VTiSiGe3 (C2)

VTiSiGe3 was built from WTiSiGe3 (C2; itself made from TiGe2 by substitution) by replacing W by V.

How was it computed?
The geometry is from r2SCAN (our DFT code, 500 eV cutoff) under symmetry constraints. Values from PBEsol (our DFT code) follow a separate relaxation.

Computing times, on virtual CPUs of a shared AMD EPYC server
Method | k-points | One run
r2SCAN (our DFT code) | 11×11×9 | 3.2 min on 1 CPU
PBEsol (our DFT code) | 11×11×9 | 1.9 min on 1 CPU
MS0 (VASP) | 11×11×9 | not given
SCAN (VASP) | 11×11×9 | not given
HSE06 (our DFT code) | 9×9×7 | 4.6 min on 6 CPUs
HSE12+SOC (our DFT code) | 9×9×7 | 8.1 min on 16 CPUs
PBEsol+DMFT (w2dynamics) | 8×8×8 | not given
One run is the wall time to compute the 6-atom cell from scratch, at fixed geometry with those k-points, plus any analysis of its bands, orbitals and charges, which differs between methods. DMFT's k-points and times are for primitive cells, which can have fewer atoms, and one run covers its bands and all the iterations of its loop.

The plasma energy is the unscreened one, from the bands' slopes on the Fermi surface, which was sampled on a fine grid of its own, and not on the k-mesh. It is not the plasmon's energy, which is shifted by transitions between bands. Among metals that have been measured, Drude fits to optical data mostly come within 10% of such values for simple and noble metals. They are up to about 40% lower for transition metals and their compounds, and lower still for strongly correlated ones. The mean over directions is a root mean square. The resistivity is only the part that phonons cause in a perfect, ordered crystal, by the Boltzmann equation with harmonic phonons and no thermal expansion. In tests, half of 74 compounds measured 1.1 to 2 times r2SCAN's value, or 1.2 to 2.1 times PBEsol's, in part from their defects. A quarter measured more, carbides often several times as much, and a few about a third less than was computed. The mean over directions is the inverse of the mean conductivity, and is near a polycrystal's value.

What does the calculation predict?
Property | Method and value
Formation energy (eV/atom) | r2SCAN gives −0.284, PBEsol gives −0.422
Volume per atom (Å³) | r2SCAN gives 14.63, PBEsol gives 14.39
Resistivity from phonons at 300 K (mean over directions), in μΩ cm | r2SCAN gives 19.9, PBEsol gives 17.8
Drude plasma energy (mean over directions), in eV | r2SCAN gives 3.80, PBEsol gives 3.72

It has no band gap in r2SCAN, and the states at the Fermi level are mainly V d and Ti d. It has none in HSE06 or HSE12+SOC either. Dynamical mean-field theory (PBEsol+DMFT in w2dynamics; U = 3.7 eV and J = 0.57 eV on Ti d; U = 4.9 eV and J = 0.64 eV on V d) describes the paramagnet at 600 K. Such results depend on U and J. The paramagnet is a Fermi liquid. It has a mass enhancement of 1.2 and no large unscreened d moment.

What is known of its stability?
At 0 K, r2SCAN finds no imaginary vibration in a supercell of 288 atoms.

Where are the atoms?
The crystal is monoclinic (C2). Its primitive cell in extended XYZ format, in Å:
6
Lattice="2.4265 -4.2044 -0.0014 2.4265 4.2044 -0.0014 -2.4292 0 4.3022" pbc="T T T"
Si 2.427 -2.843 -0.001
Ti 2.427 0.005 -0.001
Ge 1.212 3.507 2.15
Ge 2.427 2.822 -0.001
Ge 1.212 0.732 2.15
V 1.212 -2.12 2.15